Relaxed structures: Mg4In4Ga

In Mg4In4Ga, every Ga atom was replaced by Al, Ge or Sn. Each began in the structure of Mg4In4Ga, and the atoms and the lattice relaxed within its symmetry.

Mg4In4Ga (Cm), relaxed in PBEsol (GPAW):
{"group": "Cm", "cell": {"a": 13.574, "b": 4.292, "c": 9.427, "beta": 133.49}, "sites": [["Ga", "2a", 0.0065, 0, 0.0093], ["In", "2a", 0.1643, 0.5, 0.6659], ["In", "2a", 0.1678, 0.5, 0.0083], ["In", "2a", 0.3356, 0, 0.6641], ["In", "2a", 0.4928, 0.5, 0.3236], ["Mg", "2a", 0.0036, 0, 0.6785], ["Mg", "2a", 0.1604, 0.5, 0.3285], ["Mg", "2a", 0.3315, 0, 0.3293], ["Mg", "2a", 0.3375, 0, 0.9926]]}

Mg4In4Al (Cm), relaxed in PBEsol (GPAW):
{"group": "Cm", "cell": {"a": 13.617, "b": 4.289, "c": 9.441, "beta": 133.88}, "sites": [["Al", "2a", 0.4972, 0.5, 0.9971], ["In", "2a", 0.0075, 0, 0.3346], ["In", "2a", 0.1606, 0.5, 0.9897], ["In", "2a", 0.3338, 0, 0.6786], ["In", "2a", 0.3345, 0, 0.3368], ["Mg", "2a", 0.1644, 0.5, 0.3217], ["Mg", "2a", 0.1683, 0.5, 0.6665], ["Mg", "2a", 0.3386, 0, 0.0083], ["Mg", "2a", 0.495, 0.5, 0.6666]]}

Mg4In4Ge (Cm), relaxed in PBEsol (GPAW):
{"group": "Cm", "cell": {"a": 13.48, "b": 4.347, "c": 9.374, "beta": 133.41}, "sites": [["Ge", "2a", 0.0207, 0, 0.0327], ["In", "2a", 0.1609, 0.5, 0.6583], ["In", "2a", 0.1681, 0.5, 0.0005], ["In", "2a", 0.3334, 0, 0.6621], ["In", "2a", 0.4877, 0.5, 0.324], ["Mg", "2a", 0.0012, 0, 0.6795], ["Mg", "2a", 0.1604, 0.5, 0.3279], ["Mg", "2a", 0.327, 0, 0.3241], ["Mg", "2a", 0.3407, 0, 0.9908]]}

Mg4In4Sn (Cm), relaxed in PBEsol (GPAW):
{"group": "Cm", "cell": {"a": 13.718, "b": 4.413, "c": 9.533, "beta": 133.86}, "sites": [["In", "2a", 0.1592, 0.5, 0.6586], ["In", "2a", 0.1752, 0.5, 0.0042], ["In", "2a", 0.3309, 0, 0.6564], ["In", "2a", 0.491, 0.5, 0.3319], ["Mg", "2a", 0.0014, 0, 0.6753], ["Mg", "2a", 0.1643, 0.5, 0.336], ["Mg", "2a", 0.3317, 0, 0.3294], ["Mg", "2a", 0.3351, 0, 0.991], ["Sn", "2a", 0.0112, 0, 0.0172]]}

Mg4In4Sn (Cm), held on the lattice of Mg4In4Ga, relaxed in r2SCAN (VASP):
{"group": "Cm", "cell": {"a": 13.687, "b": 4.321, "c": 9.306, "beta": 132.48}, "sites": [["In", "2a", 0.153, 0.5, 0.6516], ["In", "2a", 0.181, 0.5, 0.0076], ["In", "2a", 0.3273, 0, 0.6562], ["In", "2a", 0.4869, 0.5, 0.3279], ["Mg", "2a", 0.0002, 0, 0.6761], ["Mg", "2a", 0.1634, 0.5, 0.3349], ["Mg", "2a", 0.3317, 0, 0.3323], ["Mg", "2a", 0.3378, 0, 0.9913], ["Sn", "2a", 0.0187, 0, 0.022]]}

Mg4In4Sn (Cm), held on the lattice of Mg4In4Ga, relaxed in PBEsol (GPAW):
{"group": "Cm", "cell": {"a": 13.578, "b": 4.29, "c": 9.427, "beta": 133.49}, "sites": [["In", "2a", 0.1582, 0.5, 0.658], ["In", "2a", 0.1767, 0.5, 0.0055], ["In", "2a", 0.3298, 0, 0.6564], ["In", "2a", 0.4905, 0.5, 0.3306], ["Mg", "2a", 0.0012, 0, 0.6749], ["Mg", "2a", 0.1637, 0.5, 0.3358], ["Mg", "2a", 0.3321, 0, 0.331], ["Mg", "2a", 0.3354, 0, 0.9915], ["Sn", "2a", 0.0124, 0, 0.0164]]}
